Relaxed structures: SnZrGe2O7

One point defect at a time was put into SnZrGe2O7: O vacancy (site 3 of 4); Sn interstitial. The perfect cell has 33 atoms. Its lattice was held, and the atoms relaxed.

SnZrGe2O7 (C2), relaxed in r2SCAN+D3(BJ):
{"group": "C2", "cell": {"a": 7.182, "b": 8.646, "c": 4.861, "beta": 100.1}, "sites": [["Ge", "4c", 0.221, 0.6835, 0.434], ["O", "2b", 0, 0.618, 0.5], ["O", "4c", 0.1252, 0.2, 0.2457], ["O", "4c", 0.1919, 0.8486, 0.2233], ["O", "4c", 0.1966, 0.0309, 0.7469], ["Sn", "2a", 0, 0.4031, 0], ["Zr", "2a", 0, 0.999, 0]]}

A neutral O vacancy (site 3 of 4) in SnZrGe2O7 (C2), 33-atom cell, relaxed in HSE06:
32
Lattice="4.4983 -4.4033 -4.7815 -4.4983 -4.4033 4.7815 -6.3077 0 -4.7694" pbc="T T T"
O -1.031 -4.148 -5.971
O -3.361 -2.718 -5.989
O -3.906 -5.742 -5.792
Sn 0.692 -5.381 -4.772
Zr -2.737 -4.338 -4.776
Sn -6.017 -5.19 -4.658
O -1.511 -5.723 -3.756
O -5.626 -7.041 -3.571
O -4.391 -4.053 -3.616
O 2.864 -4.081 -3.632
O -1.915 -2.709 -3.601
Ge -1.555 -7.174 -2.784
Ge -5.149 -2.502 -2.818
Ge 2.057 -2.835 -2.727
O -3.18 -7.694 -2.395
O 0.484 -3.53 -2.305
O -6.737 -3.365 -2.29
Ge -4.821 -7.195 -2.03
Ge -1.129 -2.867 -2.042
Ge -8.375 -2.824 -1.994
O -0.717 -7.11 -1.259
O -1.966 -4.109 -1.168
O -4.298 -2.682 -1.184
O -0.957 -1.405 -1.104
O -4.861 -5.751 -1.031
O -9.139 -4.074 -1.042
Zr -0.12 -8.667 -0.148
Sn -6.955 -5.29 -0.04
Zr -3.57 -4.37 -0.003
O -2.672 -5.784 1.138
O -5.349 -4.089 1.096
O -2.965 -2.739 1.263

A neutral O vacancy (site 3 of 4) in SnZrGe2O7 (C2), 33-atom cell, relaxed in PBEsol:
32
Lattice="4.4747 -4.373 -4.7836 -4.4747 -4.373 4.7836 -6.3016 0 -4.797" pbc="T T T"
O -1.05 -4.154 -5.995
O -3.335 -2.665 -6.012
O -3.921 -5.696 -5.82
Sn 0.716 -5.3 -4.772
Zr -2.751 -4.323 -4.791
Sn -6.085 -5.123 -4.693
O -1.53 -5.67 -3.751
O -5.624 -7.017 -3.609
O 2.827 -4.092 -3.625
O -4.397 -4.001 -3.649
O -1.926 -2.682 -3.632
Ge -1.552 -7.125 -2.772
Ge -5.13 -2.45 -2.837
Ge 2.058 -2.805 -2.719
O -3.171 -7.708 -2.378
O 0.482 -3.516 -2.277
O -6.71 -3.376 -2.307
Ge -4.824 -7.155 -2.054
Ge -1.151 -2.838 -2.064
Ge -8.36 -2.807 -2.034
O -0.699 -7.034 -1.238
O -1.93 -4.122 -1.171
O -4.25 -2.656 -1.207
O -4.847 -5.695 -1.061
O -9.108 -4.096 -1.092
O -1.005 -1.379 -1.093
Zr -0.114 -8.611 -0.134
Sn -6.97 -5.215 -0.08
Zr -3.573 -4.338 -0.027
O -2.623 -5.732 1.11
O -5.315 -4.077 1.108
O -2.951 -2.707 1.24

A neutral O vacancy (site 3 of 4) in SnZrGe2O7 (C2), 33-atom cell, relaxed in r2SCAN:
32
Lattice="4.4807 -4.3636 -4.7835 -4.4807 -4.3636 4.7835 -6.3184 0 -4.8046" pbc="T T T"
O -1.06 -4.129 -6.026
O -3.372 -2.659 -6.007
O -3.962 -5.692 -5.818
Sn 0.686 -5.294 -4.8
Zr -2.753 -4.31 -4.8
Sn -6.046 -5.136 -4.697
O -1.489 -5.663 -3.774
O -5.602 -6.983 -3.624
O 2.88 -4.079 -3.585
O -4.392 -4.016 -3.622
O -1.902 -2.676 -3.642
Ge -1.541 -7.091 -2.763
Ge -5.156 -2.461 -2.842
Ge 2.058 -2.816 -2.712
O -3.174 -7.587 -2.365
O 0.485 -3.522 -2.29
O -6.735 -3.33 -2.293
Ge -4.837 -7.116 -2.06
Ge -1.141 -2.86 -2.073
Ge -8.389 -2.798 -2.049
O -0.702 -7.023 -1.233
O -1.988 -4.126 -1.236
O -4.297 -2.635 -1.207
O -4.917 -5.676 -1.053
O -9.155 -4.083 -1.143
O -0.995 -1.413 -1.104
Zr -0.107 -8.623 -0.135
Sn -6.964 -5.21 -0.04
Zr -3.576 -4.336 -0.025
O -2.665 -5.753 1.111
O -5.329 -4.061 1.125
O -2.942 -2.693 1.225

A neutral O vacancy (site 3 of 4) in SnZrGe2O7 (C2), 33-atom cell, relaxed in r2SCAN+D3(BJ):
32
Lattice="4.4611 -4.3231 -4.7694 -4.4611 -4.3231 4.7694 -6.3115 0 -4.81" pbc="T T T"
O -1.075 -4.109 -6.037
O -3.364 -2.613 -6.003
O -3.989 -5.638 -5.818
Sn 0.691 -5.216 -4.798
Zr -2.757 -4.279 -4.799
Sn -6.06 -5.081 -4.706
O -1.487 -5.608 -3.771
O -1.892 -2.647 -3.655
O -5.571 -6.928 -3.646
O 2.883 -4.063 -3.551
O -4.386 -3.971 -3.623
Ge -5.148 -2.42 -2.852
Ge -1.531 -7.018 -2.738
Ge 2.054 -2.793 -2.696
O -3.161 -7.506 -2.324
O 0.483 -3.498 -2.263
O -6.718 -3.288 -2.288
Ge -4.836 -7.047 -2.069
Ge -8.38 -2.773 -2.075
Ge -1.151 -2.843 -2.08
O -1.996 -4.123 -1.265
O -0.682 -6.949 -1.214
O -9.14 -4.08 -1.196
O -4.276 -2.589 -1.224
O -4.938 -5.607 -1.066
O -1.023 -1.406 -1.095
Zr -0.091 -8.566 -0.121
Sn -6.967 -5.139 -0.04
Zr -3.577 -4.299 -0.042
O -2.658 -5.712 1.085
O -5.307 -4.029 1.134
O -2.924 -2.659 1.199

A neutral Sn interstitial in SnZrGe2O7 (C2), 33-atom cell, relaxed in HSE06:
34
Lattice="4.4983 -4.4033 -4.7815 -4.4983 -4.4033 4.7815 -6.3077 0 -4.7694" pbc="T T T"
O -3.225 -5.963 -6.102
O -3.715 -2.892 -5.876
O -0.863 -4.035 -5.746
Zr -2.677 -4.479 -4.89
Zr 4.239 -4.475 -4.678
Sn 0.605 -5.318 -4.623
Sn -6.472 -5.124 -4.11
O -4.767 -1.399 -3.757
O -1.56 -5.765 -3.698
O -4.217 -4.537 -3.609
O 2.535 -4.066 -3.639
O -2.481 -2.732 -3.385
O -5.972 -7.072 -3.221
Ge -7.266 -2.082 -3.068
O -3.312 -7.869 -2.889
Ge -4.421 -2.92 -2.874
Ge -1.656 -7.283 -2.795
O 0.2 -3.158 -2.847
Ge 1.911 -2.781 -2.699
O -6.216 -3.488 -2.646
Ge -1.322 -2.813 -2.052
Ge -4.716 -7.198 -2.032
Sn 0.999 -6.461 -1.72
O -4.075 -2.77 -1.165
O -1.107 -1.345 -1.17
O -1.145 -7.336 -1.135
O -4.25 -5.881 -1.038
O -1.754 -4.141 -1.029
O -9.372 -3.857 -0.786
Sn -7.673 -5.047 -0.189
Zr -3.488 -4.413 0.078
O -5.138 -3.996 1.135
O -2.289 -5.624 1.367
O -2.513 -2.962 1.353

A neutral Sn interstitial in SnZrGe2O7 (C2), 33-atom cell, relaxed in PBEsol:
34
Lattice="4.4747 -4.373 -4.7836 -4.4747 -4.373 4.7836 -6.3016 0 -4.797" pbc="T T T"
O -3.246 -5.929 -6.104
O -3.695 -2.846 -5.872
O -0.888 -4.018 -5.804
Zr -2.653 -4.468 -4.891
Sn 0.684 -5.254 -4.665
Zr 4.259 -4.446 -4.661
Sn -6.469 -5.059 -4.175
O -4.784 -1.369 -3.786
O -1.537 -5.712 -3.69
O -4.223 -4.53 -3.623
O 2.525 -4.083 -3.595
O -2.488 -2.69 -3.412
O -5.98 -7.037 -3.301
Ge -7.248 -2.057 -3.086
O -3.308 -7.835 -2.931
O 0.193 -3.109 -2.869
Ge -4.425 -2.9 -2.886
Ge -1.647 -7.233 -2.774
Ge 1.92 -2.753 -2.677
O -6.227 -3.493 -2.614
Ge -4.724 -7.142 -2.09
Ge -1.337 -2.789 -2.052
Sn 0.97 -6.395 -1.727
O -4.055 -2.748 -1.167
O -1.176 -7.283 -1.085
O -4.276 -5.824 -1.07
O -1.746 -4.159 -1.053
O -1.174 -1.327 -1.125
O -9.336 -3.86 -0.868
Sn -7.593 -5.015 -0.216
Zr -3.492 -4.394 0.072
O -5.137 -4.019 1.152
O -2.534 -2.899 1.297
O -2.26 -5.566 1.356

A neutral Sn interstitial in SnZrGe2O7 (C2), 33-atom cell, relaxed in r2SCAN:
34
Lattice="4.4807 -4.3636 -4.7835 -4.4807 -4.3636 4.7835 -6.3184 0 -4.8046" pbc="T T T"
O -3.277 -5.935 -6.125
O -3.767 -2.847 -5.873
O -0.916 -4.031 -5.834
Zr -2.698 -4.458 -4.914
Sn 0.613 -5.247 -4.668
Zr 4.232 -4.441 -4.662
Sn -6.441 -5.054 -4.165
O -4.773 -1.363 -3.765
O -1.552 -5.723 -3.735
O -4.214 -4.524 -3.584
O 2.547 -4.054 -3.571
O -2.497 -2.685 -3.406
O -5.974 -6.972 -3.274
Ge -7.268 -2.073 -3.088
O -3.317 -7.804 -2.939
O 0.194 -3.059 -2.901
Ge -4.419 -2.886 -2.876
Ge -1.655 -7.224 -2.79
Ge 1.914 -2.737 -2.683
O -6.223 -3.485 -2.648
Ge -4.723 -7.135 -2.079
Ge -1.328 -2.781 -2.076
Sn 0.959 -6.386 -1.753
O -4.097 -2.736 -1.156
O -1.146 -1.333 -1.153
O -1.192 -7.258 -1.11
O -1.764 -4.137 -1.09
O -4.255 -5.856 -1.039
O -9.377 -3.833 -0.858
Sn -7.654 -4.984 -0.222
Zr -3.474 -4.393 0.075
O -5.116 -4.002 1.171
O -2.503 -2.922 1.314
O -2.212 -5.559 1.359

A neutral Sn interstitial in SnZrGe2O7 (C2), 33-atom cell, relaxed in r2SCAN+D3(BJ):
34
Lattice="4.4611 -4.3231 -4.7694 -4.4611 -4.3231 4.7694 -6.3115 0 -4.81" pbc="T T T"
O -3.296 -5.899 -6.113
O -0.945 -4.014 -5.876
O -3.77 -2.801 -5.854
Zr -2.695 -4.425 -4.909
Sn 0.631 -5.179 -4.692
Zr 4.221 -4.401 -4.639
Sn -6.429 -4.989 -4.197
O -4.765 -1.34 -3.76
O -1.534 -5.666 -3.74
O -4.204 -4.503 -3.571
O 2.545 -4.043 -3.512
O -2.496 -2.653 -3.41
O -5.965 -6.896 -3.312
Ge -7.245 -2.055 -3.088
O -3.309 -7.719 -2.955
O 0.194 -2.995 -2.9
Ge -4.411 -2.863 -2.872
Ge -1.648 -7.148 -2.768
Ge 1.914 -2.703 -2.66
O -6.213 -3.472 -2.636
Ge -4.724 -7.065 -2.107
Ge -1.333 -2.756 -2.077
Sn 0.949 -6.324 -1.768
O -4.093 -2.708 -1.153
O -1.224 -7.185 -1.076
O -1.776 -4.13 -1.12
O -1.184 -1.321 -1.13
O -4.277 -5.809 -1.035
O -9.361 -3.82 -0.91
Sn -7.617 -4.927 -0.236
Zr -3.47 -4.365 0.074
O -5.091 -3.979 1.196
O -2.177 -5.501 1.346
O -2.492 -2.874 1.277
